Ca2Co7P4 (Pmn21)

The starting structure is that of Ca2Ni7P4 (Pmn21), with Ni replaced by Co.

VASP relaxed the atoms and the lattice in PBE, with PBE PAW potentials (P, Ca_pv, Co), a 520 eV cutoff, Gaussian smearing of 0.1 eV and 7×3×3 k-points along the computed cell's own vectors. The spins are collinear and spin–orbit coupling is left out, so no moment has an orbital part. An atom's moment is the part within a sphere round it, so the atoms' moments needn't add up to the cell's. In a test, a search of spin orders like the one below ended with antiparallel spins for three in four known antiferromagnets, and with parallel ones for seven in eight ferromagnets.

Computing times, on virtual CPUs of a shared Intel Xeon server
Method | k-points | Work | Runs | Total CPU time
PBE (VASP) | 7×3×3 | 1 cell of 26 atoms, relaxed | 3 | 4 h
A total includes any relaxation, mostly from another method's geometry, and further runs for band edges, spin states, other properties or references, whose cells and meshes can differ.

The PBE formation energy is against the pure elements, each relaxed by the same method, and has no fitted corrections. In a test on known compounds, such values lay typically 0.05 eV per atom from measured enthalpies, and over 0.18 in one case of ten. It doesn't show whether the crystal is stable against other compounds.

The crystal is orthorhombic (Pmn21). Its 26-atom cell in POSCAR format:
Ca2Co7P4
1.0
3.638 0 0
0 9.1123 0
0 0 10.2469
P Ca Co
8 4 14
Direct
0 0.1821 0.894
0.5 0.8179 0.394
0 0.8476 0.0857
0.5 0.1524 0.5857
0 0.8143 0.7108
0.5 0.1857 0.2108
0 0.4748 0.451
0.5 0.5252 0.951
0 0.0592 0.395
0.5 0.9408 0.895
0 0.442 0.1739
0.5 0.558 0.6739
0 0.0623 0.6997
0.5 0.9377 0.1997
0 0.7269 0.5069
0.5 0.2731 0.0069
0 0.1002 0.0983
0.5 0.8998 0.5983
0 0.7525 0.2743
0.5 0.2475 0.7743
0 0.308 0.6042
0.5 0.6921 0.1042
0 0.6835 0.9194
0.5 0.3165 0.4194
0 0.415 0.8709
0.5 0.585 0.3709

Spin moments in μB, in the same order of atoms:
PBE: 0.00 0.00 0.00 0.00 0.00 0.00 −0.01 −0.01 −0.01 −0.01 −0.02 −0.02 −0.02 −0.02 0.09 0.09 −0.01 −0.01 0.15 0.15 0.38 0.38 0.29 0.29 0.24 0.24

Net spin moment of the 26-atom cell: PBE gives 2.06 μB
Formation energy: PBE gives −0.694 eV/atom
Volume: PBE gives 13.06 Å³ per atom

In PBE the state given has parallel spins, and no gap or one of under 0.1 eV. Its spins started with sizes of 2.5 μB on Co. The crystal was first relaxed from a start with parallel spins, and one other pattern of signs was then tried at that geometry. The first state is the one given. The other had antiparallel spins that cancel, and lay within 1 meV per atom of Co of it, above or below. So small a difference leaves the true order open. The relaxation kept the symmetry of the atoms and their starting spins. Any distortions of under 0.02 Å were then averaged out.